Relaxed structures from a DFT study of Ta on Cd's site in CdS (F-43m)

They can include metastable forms and reference structures, such as a clean host or a free molecule. Learned potentials proposed many of the starting structures, and made any amorphous part.

A periodic cell (Cd26S27Ta, charge +2, net moment 1 μB), relaxed in DD-RSH-CAM:
54
Lattice="-8.8163 0 8.8163 0 8.8163 8.8163 -8.8163 8.8163 0" pbc="T T T"
Cd -2.991 2.996 0.059
Cd -5.836 5.841 0.05
Cd -5.868 2.946 2.933
Cd -2.949 5.877 2.934
Cd -2.98 0.064 2.977
Cd -0.064 2.979 2.972
Cd -8.751 5.836 2.984
Cd -5.838 8.761 2.979
S -4.407 4.403 4.41
S -7.347 7.35 4.428
S -10.284 10.28 4.425
Cd -5.835 0.065 5.839
Cd -8.751 2.98 5.843
Cd -0.065 5.836 5.833
Cd -2.978 8.76 5.837
Cd -2.947 2.946 5.884
Cd -11.738 5.902 5.884
Cd -5.866 5.878 5.883
Cd -8.818 8.823 5.902
Cd -5.9 11.746 5.883
S -10.284 7.348 7.346
S -7.35 10.285 7.346
S -7.354 4.417 7.365
S -4.41 7.359 7.366
S -13.218 10.272 7.37
S -10.28 13.213 7.365
Cd -5.823 2.999 8.756
Cd -2.981 5.841 8.765
Cd -8.817 5.919 8.816
Cd -11.721 8.822 8.819
Cd -5.912 8.823 8.814
Cd -8.817 11.731 8.817
Ta -8.813 17.603 8.822
S -16.296 10.161 10.183
S -10.158 16.27 10.213
S -10.278 4.416 10.269
S -7.348 7.348 10.288
S -13.221 7.357 10.269
S -10.283 10.284 10.289
S -4.412 10.272 10.265
S -13.22 13.225 10.308
S -7.35 13.214 10.27
Cd -5.896 5.902 11.748
Cd -8.816 8.824 11.731
Cd -11.735 11.747 11.749
S -10.284 7.35 13.206
S -13.224 10.293 13.225
S -7.347 10.279 13.21
S -16.164 13.22 13.219
S -10.285 13.22 13.231
S -13.223 16.161 13.225
S -13.227 13.223 16.143
S -16.29 16.273 16.235
S -10.144 10.155 16.269
